Relaxed structures: Ni4GeSi3

A uniaxial stress strained Ni4GeSi3 along [1-100]. Positive strain is tensile. Indices refer to the conventional cell of the ordered crystal (R3). On the cubic axes of the simpler crystal in which Si and Ge aren't told apart, [1-100] is of the type <211>. The atoms and the rest of the lattice relaxed, so that the only stress is the imposed one.

Ni4GeSi3 (R3), -1.2% uniaxial strain along [1-100], relaxed in LDA (VASP):
8
Lattice="1.8123 2.6289 -3.1755 -3.5952 2.6101 0.0007 1.8113 2.6292 3.1753" pbc="T T T"
Ni -0.117 4.831 -1.593
Si 1.236 3.029 -0.98
Si -1.429 3.033 -0.591
Ni 0.009 1.206 0.018
Ge 0.022 6.669 -0.011
Ni 1.416 4.831 0.672
Ni -1.256 4.837 0.908
Si 0.232 3.036 1.579

Ni4GeSi3 (R3), +1.2% uniaxial strain along [1-100], relaxed in LDA (VASP):
8
Lattice="1.8351 2.5953 -3.1438 -3.7034 2.6188 0.0001 1.8347 2.5948 3.1431" pbc="T T T"
Ni -0.153 4.8 -1.556
Si 1.251 3.013 -0.968
Si -1.504 3.009 -0.59
Ni -0.01 1.196 -0.017
Ge -0.027 6.613 0.011
Ni 1.444 4.801 0.67
Ni -1.343 4.795 0.898
Si 0.208 3.008 1.549

Ni4GeSi3 (R3), +2.4% uniaxial strain along [1-100], relaxed in LDA (VASP):
8
Lattice="1.8453 2.5775 -3.129 -3.7598 2.6276 0.0005 1.8431 2.5756 3.1262" pbc="T T T"
Ni -0.173 4.783 -1.539
Si 1.255 3.005 -0.963
Si -1.544 2.997 -0.59
Ni -0.02 1.192 -0.032
Ge -0.058 6.586 0.021
Ni 1.455 4.788 0.665
Ni -1.394 4.776 0.893
Si 0.193 2.997 1.534

Ni4GeSi3 (R3), +2.4% uniaxial strain along [1-100], other dimensions held, relaxed in LDA (VASP):
8
Lattice="1.868 2.6128 -3.1596 -3.736 2.6128 0 1.868 2.6128 3.1596" pbc="T T T"
Ni -0.127 4.817 -1.57
Si 1.274 3.027 -0.976
Si -1.508 3.019 -0.59
Ni 0 1.199 -0.016
Ge 0.002 6.635 0.011
Ni 1.479 4.82 0.682
Ni -1.342 4.817 0.9
Si 0.222 3.021 1.56
